Relaxed structures from a DFT study of Na on Al's site in MgAl2O4 (Fd-3m)

They can include metastable forms and reference structures, such as a clean host or a free molecule. Learned potentials proposed many of the starting structures, and made any amorphous part.

A periodic cell (Al23Mg12NaO48, net moment 2 μB), relaxed in HSE06:
84
Lattice="-8.0847 -4.0424 4.0424 -4.0424 4.0424 8.0847 -4.0424 8.0847 -4.0424" pbc="T T T"
Al -3.999 6.192 -2.023
O -5.934 6.178 -1.923
O -9.945 3.959 -0.125
O -4.157 6.174 -0.107
O -5.966 7.955 -0.105
Al -2.025 2.022 -0.011
Al -8.065 4.029 -0.031
Al -6.061 6.061 -0.001
O -3.93 1.906 0.112
O -6.156 4.165 0.102
O -7.964 5.946 0.101
Mg -7.079 1.016 1.006
Mg -11.143 5.003 0.966
Mg -7.003 9.164 0.951
O -8.271 7.887 1.827
O -3.934 0.108 1.915
O -2.141 1.918 1.914
O -7.95 4.09 1.864
O -6.187 5.946 1.92
Al -9.984 0.048 2.014
Al -2.03 0.005 2.02
O -10.17 1.959 1.97
Al -4.04 2.022 2.021
Al -6.049 4.036 2.021
Al -8.122 5.935 2.019
O -5.938 2.126 2.131
O -4.147 3.935 2.129
O -10.036 6.128 2.07
O -8.126 -0.113 2.174
O -12.257 3.994 2.179
Mg -5.054 -1.019 3.031
Mg -9.064 3.079 3.076
Mg -5.063 7.074 3.056
O -8.27 5.956 3.837
O -10.213 7.893 3.841
O -8.208 -1.917 3.93
O -9.997 -0.103 3.922
O -4.15 2.138 3.931
O -5.942 3.925 3.935
Al -8.084 0 4.042
Al -4.037 4.049 4.043
Al -10.127 6.045 4.006
Na -8.091 8.093 4.038
Al -6.054 2.021 4.056
Al -12.142 4.053 4.071
O -6.164 0.104 4.167
O -7.954 1.917 4.156
O -10.261 4.126 4.166
O -12.068 5.921 4.174
O -5.965 8.273 4.246
O -7.896 10.222 4.245
Mg -7.074 5.059 5.038
Mg -11.108 9.095 5.03
Mg -11.11 1.018 5.056
O -8.041 0.114 5.908
O -10.213 5.949 5.934
O -6.174 1.885 5.972
O -12.026 4.145 5.973
O -3.929 4.152 5.954
Al -6.188 -0.048 6.075
Al -8.089 2.034 6.063
Al -10.114 4.04 6.06
Al -12.126 6.062 6.063
Al -14.136 8.087 6.067
O -9.995 2.136 6.176
O -8.193 3.936 6.173
O -14.039 6.175 6.193
O -5.949 6.197 6.16
O -12.226 7.979 6.154
O -7.883 8.28 6.251
Mg -9.084 -1.014 7.081
Mg -5.049 3.031 7.086
Mg -9.155 7.007 7.125
O -8.2 2.138 7.971
O -9.994 3.94 7.973
O -12.188 6.2 7.953
Al -10.104 2.023 8.085
Al -8.086 4.038 8.084
Al -14.126 6.084 8.121
O -10.213 0.104 8.196
O -12.008 1.907 8.199
O -6.18 4.161 8.194
O -10.212 1.908 9.992
Al -12.119 2.011 10.108

A periodic cell (Al23Mg12NaO48, charge +2, net moment 4 μB), relaxed in HSE06:
84
Lattice="-8.0847 -4.0424 4.0424 -4.0424 4.0424 8.0847 -4.0424 8.0847 -4.0424" pbc="T T T"
Al -3.983 6.148 -1.911
O -5.903 6.164 -1.915
O -9.968 3.954 -0.116
O -4.152 6.192 -0.053
O -5.967 7.964 -0.104
Al -2.023 2.025 0.004
Al -8.044 4.042 -0.038
Al -6.062 6.063 0
O -3.926 1.911 0.106
O -6.155 4.162 0.103
O -7.971 5.935 0.052
Mg -7.043 1.008 1.02
Mg -11.158 5.032 0.966
Mg -7.038 9.139 0.99
O -3.926 0.103 1.903
O -2.139 1.905 1.908
O -7.966 4.129 1.885
Al -8.14 5.979 1.911
O -6.22 5.962 1.914
O -8.298 7.873 1.922
Al -2.03 0.003 2.017
O -10.165 1.967 1.96
Al -4.04 2.022 2.021
Al -6.05 4.039 2.025
O -8.162 -0.097 2.146
Al -10.016 0.056 2.107
O -5.942 2.137 2.133
O -4.155 3.94 2.138
O -10.043 6.118 2.082
O -12.241 3.955 2.157
Mg -5.061 -1.008 3.002
Mg -5.032 7.031 3
Mg -9.048 3.052 3.076
O -8.297 5.933 3.828
O -10.204 7.873 3.827
O -8.209 -1.906 3.916
O -4.154 2.131 3.937
O -5.954 3.931 3.938
O -9.979 -0.097 3.963
Al -8.083 0 4.042
Al -6.056 2.019 4.038
Al -4.039 4.043 4.041
Al -10.213 5.978 3.985
Na -8.084 8.087 4.042
O -6.186 0.098 4.122
Al -12.163 4.042 4.081
O -7.955 1.905 4.169
O -10.24 4.128 4.158
O -12.073 5.935 4.154
O -5.966 8.297 4.259
O -7.869 10.241 4.255
Mg -11.104 1.008 5.083
Mg -7.02 5.028 5.105
Mg -11.135 9.14 5.087
O -8.003 0.098 5.939
O -10.21 5.962 5.905
Al -6.148 -0.057 5.976
O -6.164 1.86 5.961
O -12.022 4.162 5.97
O -3.936 4.154 5.956
Al -8.087 2.018 6.068
Al -10.1 4.039 6.074
Al -12.125 6.063 6.063
O -9.991 2.138 6.183
O -8.187 3.931 6.17
O -14.039 6.165 6.222
O -5.959 6.224 6.166
O -12.229 7.964 6.158
O -7.866 8.296 6.162
Mg -5.105 3.06 7.02
Mg -9.123 -1.008 7.063
Mg -9.126 7.029 7.094
O -8.188 2.131 7.97
O -9.986 3.94 7.97
O -12.178 6.193 7.972
Al -10.104 2.021 8.085
Al -8.084 4.042 8.086
Al -14.036 6.147 8.142
O -10.221 0.103 8.199
O -12.019 1.911 8.199
O -6.169 4.155 8.189
O -10.216 1.905 9.986
Al -10.108 0.004 10.094
Al -12.121 2.025 10.101

A periodic cell (Al23Mg12NaO48, charge +1, net moment 1 μB), relaxed in HSE06:
84
Lattice="-8.0847 -4.0424 4.0424 -4.0424 4.0424 8.0847 -4.0424 8.0847 -4.0424" pbc="T T T"
O -5.867 6.105 -1.964
Al -3.973 6.246 -2.041
O -4.124 6.119 -0.156
O -9.908 4.014 -0.129
O -5.971 7.9 -0.116
Al -1.99 2.015 0.043
Al -8.034 4.015 -0.047
O -7.92 5.873 -0.005
Al -6.039 6.011 -0.05
O -3.906 1.939 0.109
O -6.12 4.101 0.068
Mg -7.029 1.033 1.03
Mg -11.157 4.993 0.969
Mg -7.083 9.064 0.973
O -8.291 7.835 1.816
O -3.923 0.121 1.922
O -2.129 1.924 1.935
O -7.942 4.138 1.877
O -6.182 5.931 1.878
Al -8.128 6.038 1.866
Al -2.028 0.009 2.036
O -10.155 1.949 1.971
Al -4.026 2.041 2.036
Al -6.041 4.037 2.024
O -5.928 2.151 2.145
O -4.14 3.958 2.148
O -10.041 6.072 2.085
O -8.13 -0.091 2.156
Al -9.912 0.056 2.214
O -12.255 4.014 2.218
Mg -5.088 6.989 3.034
Mg -5.034 -1.001 3.056
Mg -9.044 3.091 3.082
Na -8.376 8.494 3.75
O -8.282 5.911 3.844
O -10.31 7.835 3.835
O -4.137 2.151 3.938
O -5.938 3.951 3.949
O -8.174 -1.896 3.951
O -9.97 -0.091 3.996
Al -10.26 6.038 3.998
Al -8.045 0.012 4.081
O -6.203 0.12 4.119
Al -6.04 2.025 4.063
Al -12.173 4.015 4.092
Al -4.024 4.05 4.051
O -7.948 1.941 4.178
O -10.249 4.138 4.183
O -12.131 5.874 4.205
O -7.868 10.433 4.258
O -6.506 8.074 4.531
Mg -11.152 9.064 5.043
Mg -11.096 1.033 5.097
Mg -6.996 5.051 5.13
O -7.595 8.074 5.62
O -8.007 0.12 5.923
O -10.247 5.931 5.944
Al -6.115 -0.092 6.011
O -6.142 1.884 5.984
O -12.057 4.101 6.006
O -3.904 4.17 5.952
Al -8.062 2.025 6.086
Al -10.102 4.037 6.084
Al -12.175 6.011 6.087
O -9.981 2.151 6.198
O -8.177 3.951 6.188
O -5.885 6.175 6.241
O -12.242 7.9 6.155
O -14.09 6.105 6.259
Mg -9.092 6.989 7.038
Mg -9.07 -1.001 7.092
Mg -5.067 3.11 7.059
O -8.187 2.151 7.988
O -9.978 3.958 7.986
O -12.281 6.119 8.002
Al -10.089 2.041 8.1
Al -8.075 4.05 8.102
O -10.204 0.12 8.203
O -12.017 1.939 8.22
O -6.174 4.17 8.222
Al -14.167 6.246 8.153
O -10.19 1.924 9.997
Al -10.089 0.009 10.098
Al -12.083 2.015 10.136

A periodic cell (Al23Mg12NaO48, charge -1, net moment 1 μB), relaxed in DD-RSH-CAM:
84
Lattice="-8.0847 -4.0424 4.0424 -4.0424 4.0424 8.0847 -4.0424 8.0847 -4.0424" pbc="T T T"
Al -4.002 6.213 -2.024
O -5.926 6.184 -1.929
O -9.945 3.947 -0.133
O -4.163 6.181 -0.12
O -5.966 7.958 -0.115
Al -2.018 2.023 -0.009
Al -8.064 4.042 -0.027
Al -6.07 6.061 -0.009
O -3.923 1.902 0.119
O -6.141 4.16 0.104
O -7.946 5.899 0.055
Mg -7.086 1.016 1.013
Mg -11.141 5.003 0.963
Mg -7.093 9.074 1.011
O -3.929 0.117 1.913
O -2.14 1.921 1.907
O -7.942 4.126 1.852
O -6.171 5.947 1.904
O -8.289 7.872 1.863
Al -9.965 0.05 2.016
Al -2.03 0.011 2.029
O -10.177 1.957 1.984
Al -4.037 2.028 2.031
Al -6.061 4.054 2.017
Al -8.123 6.047 2.001
Al -10.112 8.035 2.01
O -5.936 2.141 2.122
O -4.144 3.936 2.128
O -10.053 6.109 2.072
O -8.133 -0.119 2.179
O -12.263 4 2.183
Mg -5.045 -1.007 3.069
Mg -9.062 3.117 3.065
Mg -5.07 7.079 3.064
O -8.285 5.922 3.846
O -10.232 7.877 3.846
O -8.213 -1.921 3.92
O -9.988 -0.106 3.914
O -4.149 2.141 3.923
O -5.933 3.928 3.926
Al -6.06 2.021 4.046
Al -4.034 4.04 4.04
Al -10.122 6.045 3.994
Na -8.078 8.089 3.979
Al -8.072 0.01 4.053
O -6.218 0.128 4.123
Al -12.154 4.051 4.078
O -7.964 1.942 4.161
O -10.28 4.118 4.18
O -12.066 5.907 4.182
O -5.949 8.283 4.266
O -7.886 10.231 4.263
Mg -11.106 1.029 5.049
Mg -7.082 5.048 5.035
Mg -11.11 9.079 5.031
O -8.012 0.128 5.906
O -3.922 4.155 5.947
O -10.228 5.932 5.943
O -6.175 1.906 5.953
O -12.027 4.142 5.979
Al -8.076 2.023 6.064
Al -10.117 4.036 6.06
Al -12.139 6.053 6.06
Al -14.134 8.074 6.066
O -9.992 2.138 6.189
O -8.198 3.931 6.188
O -14.046 6.166 6.192
O -5.945 6.197 6.166
O -12.235 7.955 6.15
O -7.9 8.268 6.247
Mg -9.061 -1.009 7.081
Mg -5.038 3.024 7.091
Mg -9.176 6.977 7.14
O -8.2 2.142 7.976
O -9.992 3.938 7.979
O -12.193 6.21 7.953
Al -10.099 2.023 8.092
Al -8.084 4.034 8.088
Al -14.13 6.079 8.122
O -10.212 0.113 8.199
O -12.001 1.902 8.206
O -6.184 4.164 8.198
O -10.208 1.905 9.995
Al -12.112 2.01 10.11

A periodic cell (Al23Mg12NaO48, charge -2), relaxed in DD-RSH-CAM:
84
Lattice="-8.0847 -4.0424 4.0424 -4.0424 4.0424 8.0847 -4.0424 8.0847 -4.0424" pbc="T T T"
Al -4 6.078 -2.005
Al -6.058 8.077 -2.007
O -5.949 6.179 -1.913
O -9.937 3.962 -0.142
O -4.179 6.221 -0.062
O -5.979 7.968 -0.105
Al -2.016 2.026 -0.004
Al -8.056 4.042 -0.027
Al -6.062 6.064 0
O -3.927 1.9 0.12
O -6.144 4.159 0.105
O -7.944 5.907 0.062
Mg -7.107 1.014 1.009
Mg -11.147 4.966 0.978
Mg -7.098 9.079 1.026
O -3.933 0.112 1.913
O -2.139 1.907 1.912
O -7.941 4.123 1.854
O -6.175 5.948 1.912
O -8.291 7.875 1.873
Al -10.096 0.051 2.03
O -10.153 1.981 1.973
Al -4.04 2.021 2.021
Al -6.064 4.05 2.006
Al -8.123 6.05 2.005
Al -10.112 8.034 2.013
O -5.941 2.136 2.13
O -4.148 3.93 2.13
O -10.055 6.103 2.069
O -8.161 -0.126 2.177
O -12.267 3.962 2.188
Mg -5.05 -1.014 3.067
Mg -9.061 3.119 3.064
Mg -5.067 7.091 3.057
O -8.291 5.899 3.834
O -10.252 7.875 3.834
O -8.202 -1.945 3.923
O -4.154 2.143 3.922
O -5.936 3.926 3.923
O -9.948 -0.126 3.964
Al -8.083 0 4.042
Al -6.066 2.017 4.046
Al -4.036 4.043 4.038
Al -10.12 6.049 4.002
Na -8.083 8.084 4.043
O -6.217 0.127 4.121
Al -12.151 4.043 4.068
O -7.964 1.944 4.161
O -10.271 4.123 4.184
O -12.063 5.907 4.181
O -5.913 8.295 4.251
O -7.874 10.27 4.251
Mg -11.116 1.014 5.018
Mg -7.09 5.056 5.035
Mg -11.099 9.079 5.027
O -8.004 0.127 5.907
O -3.921 4.159 5.939
O -10.213 5.948 5.95
O -6.173 1.911 5.951
O -12.02 4.159 5.98
Al -8.079 2.017 6.06
Al -10.118 4.05 6.061
Al -12.125 6.064 6.063
O -12.23 7.968 6.146
Al -14.131 8.077 6.066
O -9.995 2.136 6.183
O -8.201 3.926 6.188
O -14.037 6.179 6.176
O -5.949 6.173 6.175
O -7.874 8.295 6.211
Mg -9.058 -1.014 7.075
Mg -5.033 3.029 7.092
Mg -9.068 7.09 7.058
O -12.187 6.22 7.946
O -8.203 2.143 7.971
O -9.995 3.93 7.977
Al -10.104 2.021 8.085
Al -8.087 4.043 8.089
Al -14.13 6.078 8.124
O -10.212 0.112 8.192
O -12.005 1.9 8.198
O -6.186 4.159 8.203
O -10.213 1.907 9.986
Al -12.128 2.025 10.11

A periodic cell (Al23Mg12NaO48, charge -1, net moment 1 μB), relaxed in DD-RSH-CAM:
84
Lattice="-8.0847 -4.0424 4.0424 -4.0424 4.0424 8.0847 -4.0424 8.0847 -4.0424" pbc="T T T"
Al -4.005 6.079 -2.007
Al -6.059 8.073 -2.009
O -5.933 6.165 -1.923
O -9.942 3.998 -0.138
O -4.169 6.208 -0.07
O -5.973 7.955 -0.112
Al -2.013 2.008 0.014
Al -8.045 4.055 -0.031
Al -6.063 6.054 -0.015
O -3.917 1.904 0.123
O -6.145 4.142 0.097
O -7.94 5.908 0.058
Mg -7.075 1.028 1.018
Mg -11.159 5.008 0.985
Mg -7.095 9.077 1.012
O -7.946 4.117 1.842
O -3.926 0.111 1.913
O -2.127 1.904 1.917
O -10.14 1.959 1.95
O -6.18 5.93 1.896
O -8.279 7.877 1.893
Al -4.03 2.02 2.025
Al -6.066 4.035 2.006
Al -8.127 6.046 2.002
Al -10.113 8.037 2.015
O -8.211 -0.103 2.138
O -5.934 2.136 2.133
O -4.147 3.934 2.135
O -10.048 6.111 2.072
Al -10.105 0.053 2.161
O -12.256 3.949 2.177
Mg -4.977 6.97 2.942
Mg -5.044 -1.011 3.064
Mg -9.058 3.118 3.065
O -8.279 5.921 3.838
O -10.261 7.87 3.837
O -8.203 -1.921 3.91
O -4.15 2.141 3.923
O -5.935 3.927 3.925
O -9.948 -0.119 3.991
Al -6.061 2.02 4.05
Al -4.036 4.032 4.043
Al -10.122 6.046 4.003
Na -8.145 8.089 4.048
Al -8.072 0.009 4.056
O -6.219 0.126 4.111
Al -12.15 4.041 4.06
O -7.965 1.941 4.16
O -10.272 4.124 4.183
O -12.07 5.9 4.182
O -5.872 8.259 4.216
O -7.856 10.235 4.239
Mg -11.113 1.017 5.044
Mg -7.09 5.045 5.04
Mg -11.113 9.073 5.03
O -8.001 0.128 5.909
O -3.925 4.167 5.944
O -6.17 1.907 5.952
O -12.018 4.157 5.981
O -10.223 5.948 5.955
Al -8.077 2.019 6.065
Al -10.105 4.055 6.064
Al -12.138 6.057 6.058
O -10 2.142 6.19
O -8.197 3.926 6.192
O -14.058 6.188 6.199
O -5.965 6.198 6.183
O -12.238 7.955 6.158
O -7.853 8.284 6.181
Mg -9.055 -1.007 7.081
Mg -5.032 3.025 7.087
Mg -9.06 7.08 7.054
O -8.201 2.143 7.975
O -9.993 3.937 7.981
O -12.246 6.183 7.965
Al -10.094 2.029 8.088
Al -8.082 4.042 8.091
Al -14.146 6.212 8.125
O -10.211 0.118 8.195
O -12.005 1.899 8.2
O -6.175 4.154 8.203
O -10.221 1.922 9.985
Al -10.095 0.013 10.093
Al -12.138 2.027 10.103

A periodic cell (Al23Mg12NaO48, net moment 2 μB), relaxed in DD-RSH-CAM:
84
Lattice="-8.0847 -4.0424 4.0424 -4.0424 4.0424 8.0847 -4.0424 8.0847 -4.0424" pbc="T T T"
Al -4.003 6.21 -2.023
O -5.931 6.186 -1.92
O -9.941 3.953 -0.126
O -4.161 6.188 -0.114
O -5.963 7.958 -0.114
Al -2.023 2.023 -0.011
Al -8.066 4.033 -0.032
Al -6.062 6.063 0
O -3.927 1.902 0.119
O -6.16 4.169 0.113
O -7.962 5.94 0.113
Mg -6.982 9.186 0.929
Mg -7.082 1.012 1.006
Mg -11.138 5.011 0.966
O -8.26 7.904 1.826
O -3.931 0.111 1.912
O -2.146 1.916 1.912
O -7.948 4.086 1.862
O -6.192 5.942 1.92
Al -9.964 0.044 2.013
Al -2.031 0.008 2.018
O -10.181 1.946 1.977
Al -4.04 2.021 2.021
Al -6.049 4.035 2.024
Al -8.119 5.917 2.022
O -5.935 2.127 2.129
O -4.15 3.932 2.13
O -10.026 6.138 2.065
O -8.124 -0.121 2.178
O -12.26 3.998 2.181
Mg -5.055 -1.021 3.034
Mg -9.07 3.073 3.077
Mg -5.056 7.079 3.059
O -8.274 5.952 3.83
O -10.209 7.889 3.831
O -8.213 -1.917 3.922
O -9.99 -0.106 3.912
O -4.153 2.141 3.923
O -5.937 3.92 3.93
Al -8.083 0 4.042
Al -4.037 4.049 4.043
Al -10.123 6.045 4
Na -8.083 8.085 4.042
Al -6.057 2.02 4.053
Al -12.141 4.052 4.074
O -6.176 0.106 4.172
O -7.952 1.917 4.163
O -10.266 4.132 4.168
O -12.062 5.919 4.175
O -5.956 8.28 4.253
O -7.892 10.218 4.253
Mg -11.11 1.022 5.05
Mg -7.077 5.053 5.035
Mg -11.109 9.091 5.026
O -8.041 0.121 5.906
O -3.925 4.152 5.949
O -10.218 5.946 5.931
O -6.181 1.885 5.965
O -12.021 4.153 5.971
Al -6.201 -0.044 6.072
Al -8.093 2.037 6.063
Al -10.115 4.041 6.057
Al -12.125 6.064 6.063
Al -14.135 8.087 6.07
O -9.996 2.141 6.18
O -8.198 3.933 6.178
O -14.032 6.181 6.196
O -5.942 6.2 6.162
O -12.229 7.974 6.156
O -7.906 8.265 6.258
Mg -9.084 -1.011 7.078
Mg -5.046 3.032 7.091
Mg -9.183 6.983 7.156
O -8.205 2.141 7.968
O -9.991 3.937 7.969
O -12.189 6.209 7.951
Al -10.104 2.021 8.084
Al -8.086 4.036 8.084
Al -14.127 6.083 8.127
O -10.216 0.105 8.2
O -12.002 1.901 8.202
O -6.186 4.165 8.196
O -10.212 1.902 9.989
Al -12.115 2.006 10.106

A periodic cell (Al23Mg12NaO48, charge +2, net moment 4 μB), relaxed in DD-RSH-CAM:
84
Lattice="-8.0847 -4.0424 4.0424 -4.0424 4.0424 8.0847 -4.0424 8.0847 -4.0424" pbc="T T T"
O -5.888 6.157 -1.922
Al -3.997 6.187 -1.887
O -9.975 3.905 -0.102
O -4.145 6.193 -0.068
O -5.95 7.946 -0.131
Al -2.026 2.038 -0.001
Al -8.055 4.029 -0.045
Al -6.062 6.063 0
O -3.925 1.9 0.121
O -6.173 4.181 0.131
O -7.978 5.935 0.067
Mg -6.961 9.199 0.896
Mg -7.041 0.996 1.022
Mg -11.127 5.049 0.974
O -8.247 7.915 1.831
O -3.92 0.105 1.906
O -10.215 1.935 1.943
O -2.142 1.907 1.905
O -7.974 4.126 1.894
Al -8.126 5.94 1.887
O -6.234 5.97 1.921
Al -9.96 0.022 2.017
Al -2.031 0.004 2.006
Al -4.04 2.021 2.021
Al -6.05 4.038 2.036
O -5.939 2.136 2.136
O -4.16 3.937 2.136
O -12.234 3.958 2.149
O -9.993 6.15 2.099
O -8.133 -0.108 2.169
Mg -5.067 -1.004 3
Mg -5.034 7.076 3.044
Mg -9.08 3.035 3.068
O -10.157 7.89 3.848
O -8.212 -1.906 3.926
O -10.001 -0.094 3.901
O -4.155 2.142 3.921
O -5.94 3.913 3.934
O -8.254 5.885 3.86
Al -8.083 0 4.042
Al -6.054 2.005 4.042
Al -4.032 4.052 4.034
Al -10.254 6.066 4.007
Na -8.082 8.085 4.042
Al -12.153 4.056 4.087
O -10.233 4.179 4.143
O -6.165 0.094 4.183
O -7.953 1.906 4.159
O -12.091 5.927 4.155
O -6.007 8.28 4.237
O -7.912 10.285 4.224
Mg -11.131 9.093 5.041
Mg -11.098 1.005 5.085
Mg -6.98 4.964 5.138
O -8.032 0.108 5.915
O -3.928 4.16 5.948
O -10.223 5.968 5.907
O -6.183 1.878 5.967
O -12.008 4.167 5.96
Al -6.205 -0.022 6.067
Al -8.106 2.023 6.062
Al -10.104 4.044 6.062
Al -12.125 6.064 6.063
Al -14.146 8.083 6.065
O -9.992 2.149 6.176
O -8.195 3.924 6.178
O -14.026 6.159 6.219
O -5.94 6.207 6.159
O -12.242 7.96 6.167
O -7.918 8.254 6.253
Mg -5.143 3.121 6.989
Mg -9.124 -0.995 7.062
Mg -9.204 6.97 7.188
O -8.204 2.135 7.966
O -9.984 3.939 7.961
O -12.159 6.2 7.971
Al -10.104 2.021 8.085
Al -8.091 4.033 8.093
Al -13.996 6.061 8.12
O -10.224 0.103 8.208
O -12.003 1.907 8.203
O -6.183 4.172 8.193
O -10.216 1.893 9.994
Al -12.101 2.019 10.107

A periodic cell (Al23Mg12NaO48, charge +1, net moment 1 μB), relaxed in DD-RSH-CAM:
84
Lattice="-8.0847 -4.0424 4.0424 -4.0424 4.0424 8.0847 -4.0424 8.0847 -4.0424" pbc="T T T"
O -5.864 6.117 -1.962
Al -3.971 6.258 -2.042
O -4.128 6.134 -0.159
O -9.91 4.014 -0.132
Al -6.039 6.016 -0.058
O -5.966 7.902 -0.122
Al -1.987 2.012 0.042
Al -8.041 4.025 -0.046
O -7.919 5.877 -0.005
O -3.904 1.928 0.115
O -6.131 4.109 0.071
Mg -7.039 1.03 1.031
Mg -11.149 5.006 0.977
Mg -7.089 9.061 0.974
O -8.294 7.834 1.82
O -3.92 0.123 1.916
O -2.134 1.92 1.928
O -7.943 4.151 1.871
O -6.183 5.925 1.866
Al -8.124 6.045 1.85
Al -2.029 0.013 2.035
O -10.156 1.955 1.97
Al -4.027 2.04 2.037
Al -6.047 4.036 2.021
O -5.927 2.153 2.142
O -4.145 3.955 2.147
O -10.028 6.074 2.098
O -8.136 -0.096 2.164
Al -9.911 0.053 2.215
O -12.258 4.014 2.216
Mg -5.051 6.958 3
Mg -5.038 -0.998 3.05
Mg -9.046 3.094 3.08
O -10.305 7.834 3.831
Na -8.366 8.481 3.76
O -4.143 2.151 3.93
O -5.931 3.944 3.942
O -8.266 5.895 3.86
O -8.174 -1.895 3.951
O -9.962 -0.096 3.989
Al -4.022 4.043 4.05
Al -10.276 6.045 4.001
Al -8.042 0.01 4.084
O -6.208 0.123 4.126
Al -6.042 2.024 4.062
Al -12.172 4.025 4.085
O -7.945 1.94 4.181
O -10.255 4.151 4.183
O -12.131 5.877 4.206
O -7.862 10.424 4.264
O -6.508 8.08 4.555
Mg -11.152 9.061 5.037
Mg -11.095 1.03 5.087
Mg -6.974 5.026 5.152
O -7.571 8.08 5.618
O -8 0.123 5.918
O -3.902 4.172 5.948
O -10.259 5.925 5.943
Al -6.109 -0.087 6.017
O -6.147 1.89 5.979
O -12.055 4.109 5.995
Al -8.064 2.024 6.084
Al -10.105 4.036 6.079
Al -12.184 6.016 6.087
O -9.984 2.153 6.198
O -8.184 3.944 6.195
O -12.248 7.902 6.16
O -14.088 6.117 6.262
O -5.875 6.168 6.251
Mg -9.075 -0.998 7.088
Mg -5.057 3.108 7.069
Mg -9.126 6.958 7.074
O -8.195 2.151 7.983
O -9.979 3.955 7.981
O -12.285 6.134 7.998
Al -10.089 2.04 8.099
Al -8.076 4.043 8.104
O -10.21 0.123 8.206
O -12.01 1.928 8.222
O -6.178 4.172 8.224
Al -14.168 6.258 8.155
O -10.198 1.92 9.992
Al -10.091 0.013 10.097
Al -12.084 2.012 10.138

A periodic cell (Al23Mg12NaO48, charge -1, net moment 1 μB), relaxed in HSE06:
84
Lattice="-8.0847 -4.0424 4.0424 -4.0424 4.0424 8.0847 -4.0424 8.0847 -4.0424" pbc="T T T"
Al -3.999 6.192 -2.023
O -5.928 6.18 -1.932
O -9.95 3.952 -0.13
O -4.161 6.171 -0.112
O -5.969 7.957 -0.109
Al -2.02 2.021 -0.01
Al -8.062 4.04 -0.027
Al -6.07 6.057 -0.011
O -3.925 1.904 0.114
O -6.136 4.155 0.097
O -7.948 5.904 0.051
Mg -7.084 1.018 1.012
Mg -11.143 5 0.964
Mg -7.089 9.078 1.017
O -3.932 0.113 1.918
O -2.134 1.922 1.911
O -7.944 4.124 1.855
O -6.169 5.95 1.904
O -8.28 7.88 1.87
Al -2.029 0.008 2.029
Al -9.984 0.053 2.022
O -10.169 1.965 1.981
Al -4.037 2.028 2.029
Al -6.06 4.053 2.015
Al -8.121 6.049 2.001
Al -10.11 8.039 2.013
O -5.939 2.138 2.12
O -4.14 3.94 2.127
O -10.054 6.108 2.072
O -8.136 -0.114 2.173
O -12.257 3.996 2.181
Mg -5.046 -1.006 3.07
Mg -9.058 3.123 3.066
Mg -5.077 7.072 3.06
O -8.212 -1.922 3.925
O -9.996 -0.106 3.926
O -4.145 2.138 3.928
O -5.937 3.932 3.93
O -8.281 5.924 3.853
O -10.233 7.884 3.852
Al -6.06 2.021 4.045
Al -4.034 4.041 4.04
Al -10.124 6.047 3.997
Na -8.085 8.086 3.994
Al -8.072 0.01 4.05
O -6.213 0.125 4.12
Al -12.155 4.051 4.077
O -7.969 1.945 4.156
O -10.278 4.114 4.177
O -12.07 5.91 4.18
O -5.956 8.277 4.26
O -7.893 10.227 4.254
Mg -7.08 5.051 5.04
Mg -11.107 9.083 5.035
Mg -11.107 1.024 5.052
O -8.016 0.125 5.909
O -10.223 5.936 5.941
O -6.173 1.908 5.955
O -12.033 4.135 5.982
O -3.927 4.152 5.952
Al -8.077 2.022 6.064
Al -10.117 4.036 6.062
Al -12.137 6.054 6.06
O -12.232 7.96 6.148
Al -14.134 8.075 6.064
O -9.996 2.133 6.186
O -8.195 3.933 6.185
O -14.049 6.164 6.189
O -5.951 6.195 6.161
O -7.888 8.278 6.237
Mg -9.06 -1.009 7.081
Mg -5.044 3.019 7.085
Mg -9.15 6.998 7.111
O -8.197 2.138 7.98
O -9.996 3.941 7.982
O -12.191 6.203 7.955
Al -10.1 2.023 8.092
Al -8.085 4.034 8.089
Al -14.129 6.081 8.118
O -10.209 0.11 8.195
O -12.007 1.906 8.202
O -6.179 4.158 8.194
O -10.208 1.91 10.001
Al -12.117 2.012 10.111
